Computed properties of HgCuH2O2 (P-4m2)

This crystal was built from NaLiH2O2 (C2; itself made from LiOH by substitution) by replacing Li by Cu, then replacing Na by Hg.

How was it computed?
VASP relaxed the cell in PBE, with PBE PAW potentials (H, O, Cu, Hg), a 520 eV cutoff, Gaussian smearing of 0.1 eV.

Computing times, on virtual CPUs of a shared server
Method | k-points | One run
PBE (VASP) | 9×9×14 | not given
MS2 (GPAW) | 9×9×14 | 6 min on 8 CPUs
One run is the wall time to compute the 6-atom cell from scratch, at fixed geometry with those k-points, plus any analysis of its bands, orbitals and charges, which differs between methods.

A machine-learned potential finds that this structure, once disturbed, distorts and gains at least 233 meV per atom. The density of states is a broadened average over interpolated bands, and can be 20% or more from the value at the Fermi level itself.

Where are the atoms?
data_HgCuH2O2
_symmetry_space_group_name_H-M 'P-4m2'
_symmetry_Int_Tables_number 115
_cell_length_a 4.872
_cell_length_b 4.872
_cell_length_c 2.933
_cell_angle_alpha 90
_cell_angle_beta 90
_cell_angle_gamma 90
loop_
_atom_site_label
_atom_site_fract_x
_atom_site_fract_y
_atom_site_fract_z
H1 0 0.5 0.0587
Cu1 0.5 0.5 0.5
O1 0 0.5 0.3946
Hg1 0 0 0.5

What does the calculation predict?
Formation energy (eV/atom): PBE gives −0.315
Volume per atom (Å³): PBE gives 11.60
Density of states at E_F (states/eV per atom): PBE gives 0.18

It has no band gap in PBE, and the states at the Fermi level are mainly O p and Hg s. The machine-learned potential MACE-MPA-0 has no result, as it relaxes the crystal to another structure.